Computed properties of Si3GeAs4O2 (P1)

Si3GeAs4O2 was derived from Si2P2O (Cmc21; itself made from Si2N2O by substitution) by replacing P by As, then replacing 25% of the Si by Ge in an ordered pattern.

How was it computed?
PBEsol: plane-wave DFT (VASP), gave the structure
HSE06: hybrid DFT (VASP), at the PBEsol geometry
MACE-MPA-0: machine-learned potential, relaxed for itself

Computing times, on virtual CPUs of a shared server
Method | k-points | One run
PBEsol (VASP) | 5×5×4 | 5.3 min on 1 CPU
mBJ (VASP) | 5×5×4 | 4.3 min on 2 CPUs
HSE06 (VASP) | 3×3×3 | 3.2 min on 8 CPUs
MACE-MPA-0 | n/a | under 1 s on 1 CPU
One run is the wall time to compute the 10-atom cell from scratch, at fixed geometry with those k-points, plus any analysis of its bands, orbitals and charges, which differs between methods.

The HSE06 k-mesh misses a band edge, which was reached by a step of 0.12 eV along the PBEsol bands.

Where are the atoms?
{"space_group": "P1 (No. 1)", "abc_angstrom": [6.056, 6.079, 6.15], "angles": [62.3, 89.69, 89.85], "sites": [["O", "1a", 0.1748, 0.2716, 0.7466], ["O", "1a", 0.6783, 0.7519, 0.245], ["Ge", "1a", 0.2596, 0.0133, 0.6869], ["Si", "1a", 0.7553, 0.9795, 0.3099], ["Si", "1a", 0.7561, 0.6885, 0.0178], ["Si", "1a", 0.253, 0.3103, 0.9836], ["As", "1a", 0.6643, 0.0509, 0.6461], ["As", "1a", 0.1495, 0.9432, 0.3448], ["As", "1a", 0.1477, 0.6409, 0.0612], ["As", "1a", 0.6467, 0.3499, 0.9581]]}

What does the calculation predict?
Property | PBEsol | HSE06 | MACE-MPA-0
Band gap (eV) | 0.70 | 1.39 | n/a
Formation energy (eV/atom) | −0.616 | n/a | −0.656
Volume per atom (Å³) | 20.05 | n/a | 21.53
Bulk modulus (GPa) | n/a | n/a | 32

In PBEsol the gap is indirect; the valence edge is mainly As p.

What is known of its stability?
At 0 K, MACE-MPA-0 finds no imaginary vibration in a supercell of 80 atoms.